Orthorhombic Hf6ZrTiO16 from first principles

This crystal was modelled from HfO2 (P42/nmc) by replacing 25% of the Hf by Zr in an ordered pattern, then replacing Zr by Ti, then replacing 50% of the Ti by Zr in an ordered pattern.

Quantum ESPRESSO relaxed the cell in PBEsol, with GBRV 1.5 ultrasoft PBEsol pseudopotentials, cutoffs of 45 Ry for the orbitals and 360 Ry for the density, and Gaussian smearing of 0.02 eV. That geometry also served for the hybrid HSE06 (VASP). A copy was also relaxed with the machine-learned potential SevenNet-0.

Computing times, on virtual CPUs of a shared server
Method | k-points | One run
PBEsol (Quantum ESPRESSO) | 4×4×3 | 3.3 min on 8 CPUs
r2SCAN (VASP) | 4×4×3 | not given
HSE06 (VASP) | 2×2×2 | not given
SevenNet-0 | n/a | under 1 s on 1 CPU
One run is the wall time to compute the 24-atom cell from scratch, at fixed geometry with those k-points, plus any analysis of its bands, orbitals and charges, which differs between methods.

The HSE06 k-mesh misses a band edge, which was reached by a step of 0.27 eV along the PBEsol bands.

data_Hf6ZrTiO16
_symmetry_space_group_name_H-M 'Amm2'
_symmetry_Int_Tables_number 38
_cell_length_a 7.127
_cell_length_b 7.09
_cell_length_c 10.32
_cell_angle_alpha 90
_cell_angle_beta 90
_cell_angle_gamma 90
loop_
_atom_site_label
_atom_site_fract_x
_atom_site_fract_y
_atom_site_fract_z
O1 0.2397 0 0.1008
O2 0.2717 0 0.5946
O3 0 0.2757 0.1464
O4 0.5 0.2214 0.1579
O5 0 0.2618 0.3948
O6 0.5 0.2274 0.4101
O7 0.2209 0 0.3469
O8 0.2777 0 0.849
Zr1 0 0 0.999
Ti1 0.5 0 0.5029
Hf1 0 0 0.4954
Hf2 0.5 0 0.0037
Hf3 0.2491 0.2487 0.2495

At 0 K, SevenNet-0 finds a vibration that is very soft or unstable. Its PBEsol energy of mixing from Hf3TiO8 and Hf3ZrO8 in the I-42m structure is +11 meV/atom.

Property | Method and value
Band gap (eV) | PBEsol gives 3.37, HSE06 gives 5.06
Formation energy (eV/atom) | PBEsol gives −3.541, SevenNet-0 gives −3.444
Volume per atom (Å³) | PBEsol gives 10.86, SevenNet-0 gives 11.22

In PBEsol the gap is nearly direct in this ordered cell; the valence edge is mainly O p; the conduction edge is mainly Ti d.